Relaxed structures: Mg2AsP7

A uniaxial stress strained Mg2AsP7 along [001]. Positive strain is tensile. Indices refer to the conventional cell of the ordered crystal (P1). The atoms and the rest of the lattice relaxed, so that the only stress is the imposed one.

Mg2AsP7 (P1), -1% uniaxial strain along [001], relaxed in HSE06 (VASP):
10
Lattice="-0.7667 -0.0027 -5.1507 0.023 5.1406 0.0026 7.512 0.0008 0.0039" pbc="T T T"
Mg 3.049 2.546 -5.129
P 1.279 1.072 -3.854
P 5.045 1.512 -3.812
P 6.32 3.122 -3.095
P 2.593 4.615 -3.14
P 4.203 0.55 -2.053
P 0.411 1.964 -2.07
As 1.737 3.638 -1.251
P 5.482 4.069 -1.32
Mg 7.468 0.037 0.003

Mg2AsP7 (P1), -1% uniaxial strain along [001], relaxed in PBEsol (VASP):
10
Lattice="-0.7718 -0.0019 -5.1171 0.0225 5.1199 0.0019 7.5154 0 0.0108" pbc="T T T"
Mg 6.695 0.031 -5.103
Mg 3.049 2.531 -5.093
P 1.266 1.068 -3.849
P 5.038 1.508 -3.794
P 6.327 3.125 -3.084
P 2.597 4.586 -3.141
P 4.196 0.56 -2.016
P 0.403 1.942 -2.042
P 5.489 4.052 -1.288
As 1.745 3.625 -1.224

Mg2AsP7 (P1), -1% uniaxial strain along [001], relaxed in r2SCAN (VASP):
10
Lattice="-0.779 -0.0008 -5.1504 0.0246 5.1571 0.0005 7.5312 0.003 0.0191" pbc="T T T"
Mg 3.048 2.556 -5.123
P 1.275 1.068 -3.854
P 5.05 1.528 -3.804
P 6.329 3.136 -3.082
P 2.594 4.63 -3.138
P 0.41 1.971 -2.068
P 4.21 0.555 -2.043
P 5.494 4.093 -1.306
As 1.742 3.644 -1.243
Mg 7.486 0.039 0.017

Mg2AsP7 (P1), -2% uniaxial strain along [001], relaxed in HSE06 (VASP):
10
Lattice="-0.7663 -0.0018 -5.1625 0.0233 5.157 0.0017 7.436 0.0014 0.0144" pbc="T T T"
Mg 3.012 2.555 -5.136
P 1.258 1.073 -3.857
P 4.987 1.52 -3.808
P 6.255 3.135 -3.095
P 2.566 4.628 -3.147
P 0.402 1.969 -2.071
P 4.154 0.554 -2.048
As 1.72 3.648 -1.257
P 5.427 4.086 -1.32
Mg 7.392 0.038 0.013

Mg2AsP7 (P1), -2% uniaxial strain along [001], relaxed in PBEsol (VASP):
10
Lattice="-0.7738 -0.002 -5.1324 0.0219 5.1354 0.0022 7.4394 -0.0006 0.0245" pbc="T T T"
Mg 6.617 0.033 -5.105
Mg 3.009 2.538 -5.102
P 1.245 1.066 -3.853
P 4.978 1.516 -3.789
P 6.261 3.137 -3.083
P 2.568 4.596 -3.147
P 4.145 0.563 -2.011
P 0.39 1.944 -2.045
P 5.432 4.068 -1.286
As 1.726 3.631 -1.229

Mg2AsP7 (P1), -2% uniaxial strain along [001], relaxed in r2SCAN (VASP):
10
Lattice="-0.7806 -0.0017 -5.1648 0.0231 5.1708 0.0016 7.4551 0.0011 0.0322" pbc="T T T"
Mg 3.007 2.561 -5.13
P 1.253 1.064 -3.858
P 4.99 1.535 -3.801
P 6.263 3.146 -3.08
P 2.564 4.637 -3.142
P 0.398 1.971 -2.071
P 4.16 0.558 -2.039
P 5.437 4.107 -1.303
As 1.721 3.647 -1.245
Mg 7.41 0.04 0.029

Mg2AsP7 (P1), -3% uniaxial strain along [001], relaxed in HSE06 (VASP):
10
Lattice="-0.7679 -0.0017 -5.1762 0.0227 5.1721 0.0017 7.3601 0.001 0.0276" pbc="T T T"
Mg 2.972 2.562 -5.143
P 1.236 1.071 -3.86
P 4.927 1.529 -3.804
P 2.537 4.638 -3.153
P 6.189 3.147 -3.094
P 0.39 1.972 -2.073
P 4.104 0.558 -2.043
As 1.702 3.654 -1.261
P 5.371 4.102 -1.317
Mg 7.316 0.039 0.026

Mg2AsP7 (P1), -3% uniaxial strain along [001], relaxed in PBEsol (VASP):
10
Lattice="-0.7771 -0.0019 -5.1475 0.0214 5.1515 0.0021 7.3635 -0.0009 0.04" pbc="T T T"
Mg 6.537 0.034 -5.105
Mg 2.967 2.545 -5.109
P 1.222 1.065 -3.856
P 4.917 1.526 -3.783
P 2.539 4.608 -3.153
P 6.195 3.15 -3.08
P 4.094 0.567 -2.005
P 0.378 1.948 -2.047
P 5.376 4.085 -1.283
As 1.707 3.638 -1.234

Mg2AsP7 (P1), -3% uniaxial strain along [001], relaxed in r2SCAN (VASP):
10
Lattice="-0.7824 -0.0016 -5.1783 0.0226 5.1865 0.0017 7.379 0.0007 0.0455" pbc="T T T"
Mg 2.967 2.568 -5.137
P 1.23 1.063 -3.861
P 4.93 1.544 -3.796
P 6.197 3.158 -3.078
P 2.535 4.648 -3.147
P 0.386 1.975 -2.073
P 4.11 0.561 -2.034
P 5.381 4.123 -1.3
As 1.702 3.654 -1.249
Mg 7.334 0.041 0.042

Mg2AsP7 (P1), -3% uniaxial strain along [001], other dimensions held, relaxed in HSE06 (VASP):
10
Lattice="-0.7442 -0.0023 -5.1372 0.0238 5.1272 0.002 7.3602 0.0025 -0.0063" pbc="T T T"
Mg 6.572 0.035 -5.141
Mg 2.995 2.538 -5.124
P 1.25 1.068 -3.848
P 4.942 1.511 -3.806
P 6.202 3.128 -3.104
P 2.551 4.593 -3.148
P 0.402 1.949 -2.057
P 4.115 0.56 -2.043
As 1.712 3.63 -1.254
P 5.381 4.061 -1.324

Mg2AsP7 (P1), -3% uniaxial strain along [001], other dimensions held, relaxed in PBEsol (VASP):
10
Lattice="-0.749 -0.002 -5.103 0.0222 5.1038 0.0019 7.3635 0.0002 0" pbc="T T T"
Mg 6.565 0.03 -5.096
Mg 2.995 2.521 -5.087
P 1.238 1.065 -3.841
P 4.936 1.504 -3.786
P 6.211 3.128 -3.093
P 2.556 4.561 -3.149
P 4.107 0.568 -2.006
P 0.392 1.924 -2.028
P 5.387 4.039 -1.293
As 1.718 3.616 -1.228

Mg2AsP7 (P1), -3% uniaxial strain along [001], other dimensions held, relaxed in r2SCAN (VASP):
10
Lattice="-0.7588 -0.002 -5.1395 0.0235 5.1404 0.0018 7.379 0.002 0.0119" pbc="T T T"
Mg 6.576 0.037 -5.127
Mg 2.991 2.543 -5.118
P 1.244 1.06 -3.848
P 4.945 1.525 -3.798
P 6.21 3.137 -3.089
P 2.549 4.602 -3.142
P 0.398 1.952 -2.058
P 4.121 0.563 -2.034
P 5.392 4.082 -1.307
As 1.713 3.629 -1.243
